Relaxed structures: Nb4CN3

Biaxial strain was applied to Nb4CN3 in the (11-20) plane. Positive strain is tensile. The atoms and the rest of the lattice relaxed, so that the only stress is the imposed one.

Nb4CN3 (P-3m1), -0.8% biaxial strain in the (11-20) plane, relaxed in PBEsol (Quantum ESPRESSO):
{"group": "C2/m", "cell": {"a": 5.127, "b": 2.999, "c": 10.854, "beta": 90.0}, "sites": [["C", "2c", 0, 0, 0.5], ["N", "2a", 0, 0, 0], ["N", "4i", 0.0002, 0, 0.752], ["Nb", "4i", 0.1659, 0.5, 0.378], ["Nb", "4i", 0.166, 0.5, 0.8742]]}

Nb4CN3 (P-3m1), -1.6% biaxial strain in the (11-20) plane, relaxed in PBEsol (Quantum ESPRESSO):
{"group": "C2/m", "cell": {"a": 5.085, "b": 3.015, "c": 10.766, "beta": 90.0}, "sites": [["C", "2c", 0, 0, 0.5], ["N", "2a", 0, 0, 0], ["N", "4i", 0.0002, 0, 0.7521], ["Nb", "4i", 0.1649, 0.5, 0.3779], ["Nb", "4i", 0.1652, 0.5, 0.8742]]}

Nb4CN3 (P-3m1), -2.4% biaxial strain in the (11-20) plane, relaxed in PBEsol (Quantum ESPRESSO):
{"group": "C2/m", "cell": {"a": 5.044, "b": 3.033, "c": 10.679, "beta": 90.0}, "sites": [["C", "2c", 0, 0, 0.5], ["N", "2a", 0, 0, 0], ["N", "4i", 0.0003, 0, 0.7521], ["Nb", "4i", 0.1638, 0.5, 0.3777], ["Nb", "4i", 0.1642, 0.5, 0.8742]]}

Nb4CN3 (P-3m1), -2.4% biaxial strain in the (11-20) plane, other dimensions held, relaxed in PBEsol (Quantum ESPRESSO):
{"group": "C2/m", "cell": {"a": 5.044, "b": 2.984, "c": 10.679, "beta": 90.0}, "sites": [["C", "2c", 0, 0, 0.5], ["N", "2a", 0, 0, 0], ["N", "4i", 0.0001, 0, 0.752], ["Nb", "4i", 0.1649, 0.5, 0.3777], ["Nb", "4i", 0.165, 0.5, 0.8743]]}
